Relaxed structures: CdZn

The outermost plane of Cd on both faces of a (11-20) film of CdZn was replaced by Mg, Ag or In. The film has 12 atoms in its cell. They relaxed, at the in-plane lattice that an earlier step gave it.

A (11-20) film of CdZn, about 9 Å thick, relaxed in PBE (GPAW):
12
Lattice="4.8648 0 0 0 5.1958 0 0 0 20.2837" pbc="T T F"
Cd 0 2.488 6.234
Zn 2.432 1.252 7.07
Cd 0 5.062 7.403
Zn 2.432 3.763 7.787
Cd 0 2.325 9.41
Zn 2.432 0.698 9.723
Zn 2.432 3.296 10.561
Cd 0 4.923 10.874
Zn 2.432 1.165 12.497
Cd 0 2.464 12.88
Zn 2.432 3.85 13.214
Cd 0 5.086 14.05

A (11-20) film of CdZn, about 9 Å thick, with Mg for the outermost Cd, relaxed in PBE (GPAW):
12
Lattice="4.8648 0 0 0 5.1958 0 0 0 20.9345" pbc="T T F"
Mg 0 2.374 6.639
Zn 2.432 3.662 7.408
Zn 2.432 1.1 7.487
Cd 0 4.97 7.986
Cd 0 2.33 9.65
Zn 2.432 3.749 10.261
Zn 2.432 1.151 10.673
Cd 0 4.928 11.284
Cd 0 2.372 12.949
Zn 2.432 3.698 13.448
Zn 2.432 1.064 13.527
Mg 0 4.972 14.295

A (11-20) film of CdZn, about 9 Å thick, with Ag for the outermost Cd, relaxed in PBE (GPAW):
12
Lattice="4.8648 0 0 0 5.1958 0 0 0 20.9345" pbc="T T F"
Ag 0 2.422 6.95
Zn 2.432 3.703 7.343
Zn 2.432 1.149 7.393
Cd 0 5.009 7.903
Cd 0 2.361 9.796
Zn 2.432 0.944 10.281
Zn 2.432 3.542 10.653
Cd 0 4.958 11.139
Cd 0 2.411 13.031
Zn 2.432 3.747 13.542
Zn 2.432 1.105 13.592
Ag 0 5.02 13.984

A (11-20) film of CdZn, about 9 Å thick, with In for the outermost Cd, relaxed in PBE (GPAW):
12
Lattice="4.8648 0 0 0 5.1958 0 0 0 20.9345" pbc="T T F"
In 0 2.383 6.251
Zn 2.432 1.118 7.576
Zn 2.432 3.649 7.576
Cd 0 4.979 8.063
Cd 0 2.381 9.578
Zn 2.432 1.078 10.466
Zn 2.432 3.676 10.468
Cd 0 4.978 11.357
Cd 0 2.382 12.871
Zn 2.432 1.051 13.358
Zn 2.432 3.715 13.358
In 0 4.981 14.683
